Relaxed structures: RuCo3NiSi10

In RuCo3NiSi10, every Ni atom was replaced by Pd or Pt. Each began in the structure of RuCo3NiSi10, and the atoms and the lattice relaxed within its symmetry.

RuCo3PdSi10 (Imm2), relaxed in PBEsol (VASP):
{"group": "Imm2", "cell": {"a": 3.801, "b": 5.538, "c": 19.301}, "sites": [["Co", "2a", 0, 0, 0.3985], ["Co", "2a", 0, 0, 0.8057], ["Co", "2a", 0, 0, 0.9937], ["Pd", "2a", 0, 0, 0.2041], ["Ru", "2a", 0, 0, 0.5991], ["Si", "4d", 0, 0.2262, 0.706], ["Si", "4d", 0, 0.2327, 0.0911], ["Si", "4d", 0, 0.2558, 0.4943], ["Si", "4d", 0, 0.2585, 0.9004], ["Si", "4d", 0, 0.2637, 0.3076]]}

RuCo3PtSi10 (Imm2), relaxed in PBEsol (VASP):
{"group": "Imm2", "cell": {"a": 3.803, "b": 5.572, "c": 19.23}, "sites": [["Co", "2a", 0, 0, 0.3995], ["Co", "2a", 0, 0, 0.8055], ["Co", "2a", 0, 0, 0.9939], ["Pt", "2a", 0, 0, 0.2049], ["Ru", "2a", 0, 0, 0.5972], ["Si", "4d", 0, 0.2237, 0.705], ["Si", "4d", 0, 0.2335, 0.0916], ["Si", "4d", 0, 0.2597, 0.9004], ["Si", "4d", 0, 0.26, 0.4942], ["Si", "4d", 0, 0.2647, 0.3082]]}
